Computed properties of Cs3KAg2Bi2 (Pm)

Cs3KAg2Bi2 was derived from K2AgBi (C2221) by replacing 75% of the K by Cs in an ordered pattern.

VASP relaxed the cell in PBE, with PBE PAW potentials (K_sv, Ag, Cs_sv, Bi_d), a 450 eV cutoff, Gaussian smearing of 0.02 eV. That geometry also served for the hybrid HSE06 (VASP).

Computing times, on virtual CPUs of a shared server
Method | k-points | One run
PBE (VASP) | 4×4×4 | 4.2 min on 1 CPU
HSE06 (VASP) | 2×2×2 | 5.5 min on 2 CPUs
One run is the wall time to compute the 8-atom cell from scratch, at fixed geometry with those k-points, plus any analysis of its bands, orbitals and charges, which differs between methods.

Spin-orbit coupling is left out of the properties listed below, though the crystal holds Bi. In PBE, the valence edge lies off the points of symmetry and was only roughly located, which at times puts the hole mass 10% or more off.

The crystal is monoclinic (Pm). Its primitive cell in POSCAR format:
Cs3KAg2Bi2
1.0
4.1132 -5.6901 0
4.5497 6.0196 0
0 0 6.9446
Cs K Ag Bi
3 1 2 2
Direct
0.0354 0.6697 0.5
0.9733 0.3376 0
0.6784 0.9958 0.5
0.32 0.0137 0
0.5051 0.4936 0.7449
0.5051 0.4936 0.2551
0.2527 0.2322 0.5
0.7301 0.7638 0

Property | Method and value
Band gap (eV) | PBE gives 0.71, HSE06 gives 1.20
Formation energy (eV/atom) | PBE gives −0.332
Volume per atom (Å³) | PBE gives 43.97
Bulk modulus (GPa) | PBE gives 12
Harmonic-mean electron mass (m_e) | PBE gives 0.182
Harmonic-mean hole mass (m_e) | PBE gives 2.73
Shear modulus (GPa) | PBE gives 5
Debye temperature from elasticity (K) | PBE gives 93

In PBE the gap is nearly direct; the valence edge is mainly Bi p. Local-orbital PBEsol in the program SIESTA disagrees on the harmonic-mean hole mass, giving 4.06 m_e. The machine-learned potential PET-OMat-S has no result, as its relaxation didn't settle in 90 steps.

At 0 K, PBE finds no imaginary vibration at the zone centre. Its PBE energy of mixing from K2AgBi and Cs2AgBi in the Cmcm structure is +9 meV/atom.